Relaxed structures: MgVRuCo

One point defect at a time was put into MgVRuCo: Co vacancy; Mg-on-Co antisite; Ru vacancy. The perfect cell has 32 atoms. Its lattice was held, and the atoms relaxed.

MgVRuCo (F-43m), relaxed in r2SCAN+rVV10:
{"group": "F-43m", "cell": {"a": 5.895}, "sites": [["Co", "4d", 0.25, 0.25, 0.75], ["Mg", "4a", 0, 0, 0], ["Ru", "4c", 0.25, 0.25, 0.25], ["V", "4b", 0, 0, 0.5]]}

A neutral Co vacancy in MgVRuCo (F-43m), 32-atom cell, relaxed in r2SCAN:
{"group": "F-43m", "cell": {"a": 11.822}, "sites": [["Co", "4c", 0.25, 0.25, 0.25], ["Co", "24f", 0, 0, 0.2511], ["Mg", "16e", 0.125, 0.125, 0.125], ["Mg", "16e", 0.1301, 0.1301, 0.6301], ["Ru", "4a", 0, 0, 0], ["Ru", "4b", 0, 0, 0.5], ["Ru", "24g", 0.0023, 0.25, 0.25], ["V", "16e", 0.1241, 0.1241, 0.8759], ["V", "16e", 0.1242, 0.1242, 0.3758]]}

A neutral Co vacancy in MgVRuCo (F-43m), 32-atom cell, relaxed in PBEsol:
{"group": "F-43m", "cell": {"a": 11.775}, "sites": [["Co", "4c", 0.25, 0.25, 0.25], ["Co", "24f", 0, 0, 0.2512], ["Mg", "16e", 0.125, 0.125, 0.125], ["Mg", "16e", 0.1309, 0.1309, 0.6309], ["Ru", "4a", 0, 0, 0], ["Ru", "4b", 0, 0, 0.5], ["Ru", "24g", 0.0026, 0.25, 0.25], ["V", "16e", 0.1238, 0.1238, 0.8762], ["V", "16e", 0.1241, 0.1241, 0.3759]]}

A neutral Co vacancy in MgVRuCo (F-43m), 32-atom cell, relaxed in r2SCAN+rVV10:
{"group": "F-43m", "cell": {"a": 11.79}, "sites": [["Co", "4c", 0.25, 0.25, 0.25], ["Co", "24f", 0, 0, 0.2511], ["Mg", "16e", 0.1249, 0.1249, 0.1249], ["Mg", "16e", 0.1302, 0.1302, 0.6302], ["Ru", "4a", 0, 0, 0], ["Ru", "4b", 0, 0, 0.5], ["Ru", "24g", 0.0023, 0.25, 0.25], ["V", "16e", 0.1242, 0.1242, 0.3758], ["V", "16e", 0.1242, 0.1242, 0.8758]]}

A neutral Mg-on-Co antisite in MgVRuCo (F-43m), 32-atom cell, relaxed in r2SCAN:
{"group": "F-43m", "cell": {"a": 11.822}, "sites": [["Co", "4c", 0.25, 0.25, 0.25], ["Co", "24f", 0, 0, 0.2492], ["Mg", "4d", 0.25, 0.25, 0.75], ["Mg", "16e", 0.1224, 0.1224, 0.6224], ["Mg", "16e", 0.1259, 0.1259, 0.1259], ["Ru", "4a", 0, 0, 0], ["Ru", "4b", 0, 0, 0.5], ["Ru", "24g", 0.0006, 0.25, 0.75], ["V", "16e", 0.1215, 0.1215, 0.8785], ["V", "16e", 0.1258, 0.1258, 0.3742]]}

A neutral Mg-on-Co antisite in MgVRuCo (F-43m), 32-atom cell, relaxed in PBEsol:
{"group": "F-43m", "cell": {"a": 11.775}, "sites": [["Co", "4c", 0.25, 0.25, 0.25], ["Co", "24f", 0, 0, 0.2491], ["Mg", "4d", 0.25, 0.25, 0.75], ["Mg", "16e", 0.1224, 0.1224, 0.6224], ["Mg", "16e", 0.126, 0.126, 0.126], ["Ru", "4a", 0, 0, 0], ["Ru", "4b", 0, 0, 0.5], ["Ru", "24g", 0.0007, 0.25, 0.75], ["V", "16e", 0.1211, 0.1211, 0.8789], ["V", "16e", 0.1257, 0.1257, 0.3743]]}

A neutral Mg-on-Co antisite in MgVRuCo (F-43m), 32-atom cell, relaxed in r2SCAN+rVV10:
{"group": "F-43m", "cell": {"a": 11.79}, "sites": [["Co", "4c", 0.25, 0.25, 0.25], ["Co", "24f", 0, 0, 0.2493], ["Mg", "4d", 0.25, 0.25, 0.75], ["Mg", "16e", 0.1224, 0.1224, 0.6224], ["Mg", "16e", 0.1259, 0.1259, 0.1259], ["Ru", "4a", 0, 0, 0], ["Ru", "4b", 0, 0, 0.5], ["Ru", "24g", 0.0005, 0.25, 0.75], ["V", "16e", 0.1215, 0.1215, 0.8785], ["V", "16e", 0.1257, 0.1257, 0.3743]]}

A neutral Ru vacancy in MgVRuCo (F-43m), 32-atom cell, relaxed in r2SCAN:
{"group": "F-43m", "cell": {"a": 11.822}, "sites": [["Co", "4c", 0.25, 0.25, 0.25], ["Co", "4d", 0.25, 0.25, 0.75], ["Co", "24f", 0, 0, 0.2541], ["Mg", "16e", 0.1124, 0.1124, 0.1124], ["Mg", "16e", 0.1247, 0.1247, 0.6247], ["Ru", "4b", 0, 0, 0.5], ["Ru", "24g", 0.0024, 0.25, 0.25], ["V", "16e", 0.1258, 0.1258, 0.3742], ["V", "16e", 0.1282, 0.1282, 0.8718]]}

A neutral Ru vacancy in MgVRuCo (F-43m), 32-atom cell, relaxed in PBEsol:
{"group": "F-43m", "cell": {"a": 11.775}, "sites": [["Co", "4c", 0.25, 0.25, 0.25], ["Co", "4d", 0.25, 0.25, 0.75], ["Co", "24f", 0, 0, 0.255], ["Mg", "16e", 0.1103, 0.1103, 0.1103], ["Mg", "16e", 0.1247, 0.1247, 0.6247], ["Ru", "4b", 0, 0, 0.5], ["Ru", "24g", 0.003, 0.25, 0.25], ["V", "16e", 0.1258, 0.1258, 0.3742], ["V", "16e", 0.1293, 0.1293, 0.8707]]}

A neutral Ru vacancy in MgVRuCo (F-43m), 32-atom cell, relaxed in r2SCAN+rVV10:
{"group": "F-43m", "cell": {"a": 11.79}, "sites": [["Co", "4c", 0.25, 0.25, 0.25], ["Co", "4d", 0.25, 0.25, 0.75], ["Co", "24f", 0, 0, 0.254], ["Mg", "16e", 0.1123, 0.1123, 0.1123], ["Mg", "16e", 0.1247, 0.1247, 0.6247], ["Ru", "4b", 0, 0, 0.5], ["Ru", "24g", 0.0025, 0.25, 0.25], ["V", "16e", 0.1258, 0.1258, 0.3742], ["V", "16e", 0.128, 0.128, 0.872]]}
